Relaxed structures: NiCuAl2

Biaxial strain was applied to NiCuAl2 in the (001) plane. Positive strain is tensile. Indices refer to the conventional cell of the ordered crystal (Imm2). On the hexagonal axes of the simpler crystal in which Ni and Cu aren't told apart, (001) is of the type {10-10}. The atoms and the rest of the lattice relaxed, so that the only stress is the imposed one.

NiCuAl2 (Imm2), +1% biaxial strain in the (001) plane, relaxed in r2SCAN (VASP):
{"group": "Imm2", "cell": {"a": 2.773, "b": 7.881, "c": 4.691}, "sites": [["Al", "4d", 0, 0.2435, 0.67], ["Cu", "2a", 0, 0, 0.3243], ["Ni", "2b", 0, 0.5, 0.3358]]}

NiCuAl2 (Imm2), +1% biaxial strain in the (001) plane, relaxed in PBEsol (VASP):
{"group": "Imm2", "cell": {"a": 2.781, "b": 7.851, "c": 4.701}, "sites": [["Al", "4d", 0, 0.2431, 0.6698], ["Cu", "2a", 0, 0, 0.3234], ["Ni", "2b", 0, 0.5, 0.337]]}

NiCuAl2 (Imm2), +2% biaxial strain in the (001) plane, relaxed in r2SCAN (VASP):
{"group": "Imm2", "cell": {"a": 2.801, "b": 7.96, "c": 4.65}, "sites": [["Al", "4d", 0, 0.2433, 0.6717], ["Cu", "2a", 0, 0, 0.3229], ["Ni", "2b", 0, 0.5, 0.3337]]}

NiCuAl2 (Imm2), +2% biaxial strain in the (001) plane, relaxed in PBEsol (VASP):
{"group": "Imm2", "cell": {"a": 2.808, "b": 7.929, "c": 4.66}, "sites": [["Al", "4d", 0, 0.2429, 0.6715], ["Cu", "2a", 0, 0, 0.3221], ["Ni", "2b", 0, 0.5, 0.335]]}

NiCuAl2 (Imm2), +3% biaxial strain in the (001) plane, relaxed in r2SCAN (VASP):
{"group": "Imm2", "cell": {"a": 2.828, "b": 8.038, "c": 4.61}, "sites": [["Al", "4d", 0, 0.243, 0.6737], ["Cu", "2a", 0, 0, 0.321], ["Ni", "2b", 0, 0.5, 0.3315]]}

NiCuAl2 (Imm2), +3% biaxial strain in the (001) plane, relaxed in PBEsol (VASP):
{"group": "Imm2", "cell": {"a": 2.836, "b": 8.007, "c": 4.619}, "sites": [["Al", "4d", 0, 0.2427, 0.3268], ["Cu", "2a", 0, 0, 0.6793], ["Ni", "2b", 0, 0.5, 0.6671]]}

NiCuAl2 (Imm2), +3% biaxial strain in the (001) plane, other dimensions held, relaxed in r2SCAN (VASP):
{"group": "Imm2", "cell": {"a": 2.828, "b": 8.038, "c": 4.733}, "sites": [["Al", "4d", 0, 0.2425, 0.3291], ["Cu", "2a", 0, 0, 0.6776], ["Ni", "2b", 0, 0.5, 0.6643]]}

NiCuAl2 (Imm2), +3% biaxial strain in the (001) plane, other dimensions held, relaxed in PBEsol (VASP):
{"group": "Imm2", "cell": {"a": 2.836, "b": 8.007, "c": 4.745}, "sites": [["Al", "4d", 0, 0.242, 0.6707], ["Cu", "2a", 0, 0, 0.3214], ["Ni", "2b", 0, 0.5, 0.3371]]}
